Relaxed structures: NiGaSn

In NiGaSn, every Ni atom was replaced by Co, Cu or Au. Each began in the structure of NiGaSn, and the atoms and the lattice relaxed within its symmetry.

NiGaSn (F-43m), relaxed in rev-vdW-DF2 (VASP):
{"group": "F-43m", "cell": {"a": 5.961}, "sites": [["Ga", "4c", 0.25, 0.25, 0.25], ["Ni", "4a", 0, 0, 0], ["Sn", "4d", 0.25, 0.25, 0.75]]}

NiGaSn (F-43m), relaxed in vdW-DF3-opt1 (Quantum ESPRESSO):
{"group": "F-43m", "cell": {"a": 5.923}, "sites": [["Ga", "4c", 0.25, 0.25, 0.25], ["Ni", "4a", 0, 0, 0], ["Sn", "4d", 0.25, 0.25, 0.75]]}

CoGaSn (F-43m), relaxed in rev-vdW-DF2 (VASP):
{"group": "F-43m", "cell": {"a": 5.903}, "sites": [["Co", "4a", 0, 0, 0], ["Ga", "4c", 0.25, 0.25, 0.25], ["Sn", "4d", 0.25, 0.25, 0.75]]}

CoGaSn (F-43m), relaxed in vdW-DF3-opt1 (Quantum ESPRESSO):
{"group": "F-43m", "cell": {"a": 5.87}, "sites": [["Co", "4a", 0, 0, 0], ["Ga", "4c", 0.25, 0.25, 0.25], ["Sn", "4d", 0.25, 0.25, 0.75]]}

CoGaSn (F-43m), relaxed in r2SCAN+rVV10 (our DFT code):
{"group": "F-43m", "cell": {"a": 5.856}, "sites": [["Co", "4a", 0, 0, 0], ["Ga", "4c", 0.25, 0.25, 0.25], ["Sn", "4d", 0.25, 0.25, 0.75]]}

CuGaSn (F-43m), relaxed in rev-vdW-DF2 (VASP):
{"group": "F-43m", "cell": {"a": 6.157}, "sites": [["Cu", "4a", 0, 0, 0], ["Ga", "4c", 0.25, 0.25, 0.25], ["Sn", "4d", 0.25, 0.25, 0.75]]}

CuGaSn (F-43m), relaxed in vdW-DF3-opt1 (Quantum ESPRESSO):
{"group": "F-43m", "cell": {"a": 6.107}, "sites": [["Cu", "4a", 0, 0, 0], ["Ga", "4c", 0.25, 0.25, 0.25], ["Sn", "4d", 0.25, 0.25, 0.75]]}

CuGaSn (F-43m), relaxed in r2SCAN+rVV10 (our DFT code):
{"group": "F-43m", "cell": {"a": 6.069}, "sites": [["Cu", "4a", 0, 0, 0], ["Ga", "4c", 0.25, 0.25, 0.25], ["Sn", "4d", 0.25, 0.25, 0.75]]}

AuGaSn (F-43m), relaxed in rev-vdW-DF2 (VASP):
{"group": "F-43m", "cell": {"a": 6.475}, "sites": [["Au", "4a", 0, 0, 0], ["Ga", "4c", 0.25, 0.25, 0.25], ["Sn", "4d", 0.25, 0.25, 0.75]]}

AuGaSn (F-43m), relaxed in vdW-DF3-opt1 (Quantum ESPRESSO):
{"group": "F-43m", "cell": {"a": 6.439}, "sites": [["Au", "4a", 0, 0, 0], ["Ga", "4c", 0.25, 0.25, 0.25], ["Sn", "4d", 0.25, 0.25, 0.75]]}

AuGaSn (F-43m), relaxed in r2SCAN+rVV10 (our DFT code):
{"group": "F-43m", "cell": {"a": 6.388}, "sites": [["Au", "4a", 0, 0, 0], ["Ga", "4c", 0.25, 0.25, 0.25], ["Sn", "4d", 0.25, 0.25, 0.75]]}

AuGaSn (F-43m), held on the lattice of NiGaSn, relaxed in r2SCAN (our DFT code):
{"group": "F-43m", "cell": {"a": 5.91}, "sites": [["Au", "4a", 0, 0, 0], ["Ga", "4c", 0.25, 0.25, 0.25], ["Sn", "4d", 0.25, 0.25, 0.75]]}

AuGaSn (F-43m), held on the lattice of NiGaSn, relaxed in PBEsol (our DFT code):
{"group": "F-43m", "cell": {"a": 5.894}, "sites": [["Au", "4a", 0, 0, 0], ["Ga", "4c", 0.25, 0.25, 0.25], ["Sn", "4d", 0.25, 0.25, 0.75]]}

AuGaSn (F-43m), held on the lattice of NiGaSn, relaxed in rev-vdW-DF2 (VASP):
{"group": "F-43m", "cell": {"a": 5.961}, "sites": [["Au", "4a", 0, 0, 0], ["Ga", "4c", 0.25, 0.25, 0.25], ["Sn", "4d", 0.25, 0.25, 0.75]]}

AuGaSn (F-43m), held on the lattice of NiGaSn, relaxed in vdW-DF3-opt1 (Quantum ESPRESSO):
{"group": "F-43m", "cell": {"a": 5.923}, "sites": [["Au", "4a", 0, 0, 0], ["Ga", "4c", 0.25, 0.25, 0.25], ["Sn", "4d", 0.25, 0.25, 0.75]]}

AuGaSn (F-43m), held on the lattice of NiGaSn, relaxed in r2SCAN+rVV10 (our DFT code):
{"group": "F-43m", "cell": {"a": 5.886}, "sites": [["Au", "4a", 0, 0, 0], ["Ga", "4c", 0.25, 0.25, 0.25], ["Sn", "4d", 0.25, 0.25, 0.75]]}
